Relaxed structures: GaInO3

The amount of Zn in GaInO3 was varied, by putting it in place of one In atom (3-fold site) in cells of 40 and 20 atoms. In each cell the atoms and the lattice relaxed.

Zn substituting for In (3-fold site) in GaInO3 (R3), 12.5% Zn, spin-polarized, relaxed in PBEsol:
{"group": "R3", "cell": {"a": 10.649, "c": 13.935}, "sites": [["Ga", "3a", 0, 0, 0.491], ["Ga", "3a", 0, 0, 0.697], ["Ga", "9b", 0.1659, 0.8304, 0.034], ["Ga", "9b", 0.1669, 0.3356, 0.8311], ["In", "3a", 0, 0, 0.0017], ["In", "9b", 0.0034, 0.5019, 0.2871], ["In", "9b", 0.0071, 0.5034, 0.006], ["O", "9b", 0.0172, 0.34, 0.7469], ["O", "9b", 0.0192, 0.8381, 0.745], ["O", "9b", 0.0304, 0.1881, 0.9225], ["O", "9b", 0.0331, 0.6878, 0.9249], ["O", "9b", 0.1495, 0.0165, 0.5908], ["O", "9b", 0.1635, 0.1592, 0.4243], ["O", "9b", 0.164, 0.6798, 0.7462], ["O", "9b", 0.1662, 0.4769, 0.9267], ["Zn", "3a", 0, 0, 0.2535]]}

Zn substituting for In (3-fold site) in GaInO3 (R3), 25% Zn, spin-polarized, relaxed in PBEsol:
20
Lattice="-5.2961 0 0 2.648 4.5866 0 2.648 1.5289 -9.3232" pbc="T T T"
In -2.648 1.529 -9.293
Zn 0 3.058 -8.789
O 3.408 3.275 -8.279
O 1.132 4.584 -8.279
O 3.404 5.901 -8.279
Ga 2.648 4.587 -6.972
O -0.857 1.34 -5.77
O 1.916 3.175 -5.77
O -1.06 4.659 -5.77
Ga -2.648 1.529 -5.073
In 0 3.058 -4.809
In 2.648 4.587 -4.001
O 1.148 1.664 -3.582
O -1.781 2.76 -3.582
O 0.633 4.749 -3.582
Ga -2.648 1.529 -2.266
O -1.025 1.554 -1.117
O 1.815 2.922 -1.117
O -0.79 4.697 -1.117
Ga 0 3.058 -0.446
